Crystal record: TaWNbAsP2 (Cm)

This crystal was built from TaWMoP3 (Amm2; itself made from MoP by substitution) by replacing 33.3% of the P by As in an ordered pattern, then replacing Mo by Nb.

Structure relaxed by LDA in the program GPAW. Relaxed separately: the machine-learned potential MACE-MPA-0.

Computing times, on virtual CPUs of a shared server
Method | k-points | One run
LDA (GPAW) | 7×7×4 | 3 min on 8 CPUs
SCAN (VASP) | 7×7×4 | not given
MACE-MPA-0 | n/a | under 1 s on 1 CPU
One run is the wall time to compute the 12-atom cell from scratch, at fixed geometry with those k-points, plus any analysis of its bands, orbitals and charges, which differs between methods.

The density of states is a broadened average over interpolated bands, and can be 20% or more from the value at the Fermi level itself. The formation energy's elemental references include orthorhombic P.

Monoclinic, Cm (No. 8), with a = 6.540 Å, b = 6.578 Å, c = 8.704 Å, β = 100.8°
P 2a (0.302, 0, 0.219), 2a (0.807, 0, 0.219), 2a (0.635, 0, 0.553), 2a (0.974, 0, 0.897)
As 2a (0.141, 0, 0.550), 2a (0.474, 0, 0.893)
Nb 4b (0.081, 0.254, 0.324)
Ta 4b (0.417, 0.256, 0.671)
W 4b (0.252, 0.250, 0.006)

Method | Formation energy (eV/atom) | Volume per atom (Å³) | Bulk modulus (GPa) | Density of states within 0.4 eV of E_F (states/eV per atom)
LDA | −0.749 | 15.32 | n/a | 0.32
MACE-MPA-0 | −0.611 | 15.59 | 238 | n/a

It has no band gap in LDA, and the states at the Fermi level are mainly W d, Nb d and Ta d.

At 0 K, MACE-MPA-0 finds no imaginary vibration in a supercell of 48 atoms.